Crystal record: Zr3TaFe8 (R3m)

The starting structure is Materials Project mp-1215420.

VASP relaxed the atoms and the lattice in PBE, with PBE PAW potentials (Fe_pv, Zr_sv, Ta_pv), a 520 eV cutoff, Gaussian smearing of 0.1 eV and 6×6×6 k-points along the computed cell's own vectors. The spins are collinear and spin–orbit coupling is left out, so no moment has an orbital part. An atom's moment is the part within a sphere round it, so the atoms' moments needn't add up to the cell's. In a test, such moments on V to Ni lay typically 0.2 to 0.4 μB from measured ordered moments. In a test, a search of spin orders like the one below ended with antiparallel spins for three in four known antiferromagnets, and with parallel ones for seven in eight ferromagnets.

Computing times, on virtual CPUs of a shared Intel Xeon server
Method | k-points | Work | Runs | Total CPU time
PBE (VASP) | 6×6×6 | 1 cell of 12 atoms, relaxed | 5 | 8.5 h
A total includes any relaxation, mostly from another method's geometry, and further runs for band edges, spin states, other properties or references, whose cells and meshes can differ.

The PBE formation energy is against the pure elements, each relaxed by the same method, and has no fitted corrections. In a test on known compounds, such values lay typically 0.05 eV per atom from measured enthalpies, and over 0.18 in one case of ten. It doesn't show whether the crystal is stable against other compounds.

The crystal is trigonal, R3m (No. 160, hexagonal axes), with a = 4.926 Å, c = 24.178 Å. These and the sites are of the conventional cell, and the computed one has 12 atoms.

Element | Site | Position | Spin moment in PBE (μB)
Fe | 9b | 0.0005, 0.5002, 0.0638 | 1.82
Fe | 9b | 0.3317, 0.1658, 0.2279 | 1.85
Fe | 3a | 0, 0, 0.8122 | 1.81
Fe | 3a | 0, 0, 0.3125 | 1.84
Zr | 3a | 0, 0, 0.6251 | −0.40
Zr | 3a | 0, 0, 0.0009 | −0.35
Zr | 3a | 0, 0, 0.4992 | −0.33
Ta | 3a | 0, 0, 0.1249 | −0.43

Net spin moment of the 12-atom cell: PBE gives 12.21 μB
Formation energy: PBE gives −0.257 eV/atom
Volume: PBE gives 14.11 Å³ per atom

In PBE the state given has antiparallel spins that don't cancel, and no gap or one of under 0.1 eV. Its spins started with sizes of 3 μB on Fe. The crystal was first relaxed from a start with parallel spins, and two other patterns of signs were then tried at that geometry. The first state is the one given. The nearest other had antiparallel spins that cancel, and lay 32 meV per atom of Fe above it. An order that wasn't tried may lie lower. The relaxation kept the symmetry of the atoms and their starting spins. Any distortions of under 0.02 Å were then averaged out.